Al2Ga2GeAs2Se (C2)

Al2Ga2GeAs2Se was derived from Ga4GeSb2Se (I-42m) by replacing Sb by As, then replacing 50% of the Ga by Al in an ordered pattern.

How was it computed?
The geometry is from HSE06 (our DFT code, 420 eV cutoff) under symmetry constraints. Single-point runs followed with G0W0@HSE06 (VASP). Values from r2SCAN (our DFT code) follow a separate relaxation.

Computing times, on virtual CPUs of a shared Intel Xeon server
Method | k-points | One run
HSE06 (our DFT code) | 3×3×3 | 2.7 min on 1 CPU
r2SCAN (our DFT code) | 6×6×6 | 4.7 min on 1 CPU
r2SCAN+D3(BJ)-ATM+SOC (our DFT code) | 6×6×6 | 5 min on 2 CPUs
RS-DDH (our DFT code) | 3×3×3 | 1.7 min on 1 CPU
G0W0@HSE06 (VASP) | 3×3×3 | not given
evGW0@r2SCAN (VASP) | 3×3×3 | not given
One run is the wall time to compute the 8-atom cell from scratch, at fixed geometry with those k-points, plus any analysis of its bands, orbitals and charges, which differs between methods. One run of RS-DDH (our DFT code) leaves out the run for its permittivity. Semilocal runs correct the energies, forces and stresses of HSE06 (our DFT code) for a coarse k-mesh, and a single run's time leaves them out.

The G0W0@HSE06 k-mesh misses a band edge, which was reached by a step of 0.37 eV along the r2SCAN bands. The HSE06 k-mesh is coarse, which can put its gap about 0.05 eV off.

Where are the atoms?
Monoclinic, C2 (No. 5), with a = 12.799 Å, b = 5.712 Å, c = 5.712 Å, β = 116.0°
Ga 4c (0.3720, 0.261, 0.104)
Al 4c (0.1257, 0.241, 0.374)
Ge 2a (0, 0.005, 0)
Se 2b (0, 0.499, 1/2)
As 4c (0.2500, 0.496, 0.252)

What is known of its stability?
At 0 K, HSE06 finds no imaginary vibration at the zone centre.

What does the calculation predict?
Property | HSE06 | G0W0@HSE06 | r2SCAN
Band gap (eV) | 1.82 | 2.00 | 1.52
Formation energy (eV/atom) | −0.466 | n/a | −0.470
Volume per atom (Å³) | 23.46 | n/a | 23.31
Harmonic-mean electron mass (m_e) | n/a | n/a | 0.369
Harmonic-mean hole mass (m_e) | n/a | n/a | 0.27

The self-consistent evGW0@r2SCAN in the program VASP gives a band gap of 1.84 eV. LDA in the program VASP disagrees on the harmonic-mean electron mass, giving 0.065 m_e. PBEsol in our DFT code disagrees on the harmonic-mean electron mass, giving 0.073 m_e.